Relaxed structures: HfZr2TiO8

In HfZr2TiO8, every Zr atom was replaced by Ge or Sn. Each began in the structure of HfZr2TiO8, and the atoms and the lattice relaxed within its symmetry.

HfZr2TiO8 (C2/m), relaxed in PBEsol (VASP):
{"group": "C2/m", "cell": {"a": 9.534, "b": 6.324, "c": 4.787, "beta": 90.19}, "sites": [["Hf", "2d", 0, 0.5, 0.5], ["O", "4i", 0.1476, 0.5, 0.8112], ["O", "4i", 0.1503, 0, 0.7907], ["O", "8j", 0.0951, 0.2386, 0.3116], ["Ti", "2c", 0, 0, 0.5], ["Zr", "4e", 0.25, 0.25, 0]]}

HfZr2TiO8 (C2/m), relaxed in LAK (VASP):
{"group": "C2/m", "cell": {"a": 9.618, "b": 6.396, "c": 4.83, "beta": 90.3}, "sites": [["Hf", "2d", 0, 0.5, 0.5], ["O", "4i", 0.1479, 0.5, 0.8104], ["O", "4i", 0.1502, 0, 0.7906], ["O", "8j", 0.0948, 0.2395, 0.3118], ["Ti", "2c", 0, 0, 0.5], ["Zr", "4e", 0.25, 0.25, 0]]}

HfGe2TiO8 (C2/m), relaxed in PBEsol (VASP):
{"group": "C2/m", "cell": {"a": 9.161, "b": 5.939, "c": 4.594, "beta": 90.86}, "sites": [["Ge", "4e", 0.25, 0.25, 0], ["Hf", "2d", 0, 0.5, 0.5], ["O", "4i", 0.154, 0.5, 0.1755], ["O", "4i", 0.1584, 0, 0.1991], ["O", "8j", 0.1018, 0.237, 0.7044], ["Ti", "2c", 0, 0, 0.5]]}

HfSn2TiO8 (C2/m), relaxed in LAK (VASP):
{"group": "C2/m", "cell": {"a": 9.539, "b": 6.319, "c": 4.778, "beta": 90.19}, "sites": [["Hf", "2d", 0, 0.5, 0.5], ["O", "4i", 0.1489, 0.5, 0.1863], ["O", "4i", 0.1524, 0, 0.2083], ["O", "8j", 0.0954, 0.2393, 0.6906], ["Sn", "4e", 0.25, 0.25, 0], ["Ti", "2c", 0, 0, 0.5]]}

HfGe2TiO8 (C2/m), held on the lattice of HfZr2TiO8, relaxed in PBEsol (VASP):
{"group": "C2/m", "cell": {"a": 9.534, "b": 6.324, "c": 4.787, "beta": 90.19}, "sites": [["Ge", "4e", 0.25, 0.25, 0], ["Hf", "2d", 0, 0.5, 0.5], ["O", "4i", 0.1556, 0.5, 0.8241], ["O", "4i", 0.1596, 0, 0.8064], ["O", "8j", 0.0979, 0.2387, 0.3039], ["Ti", "2c", 0, 0, 0.5]]}
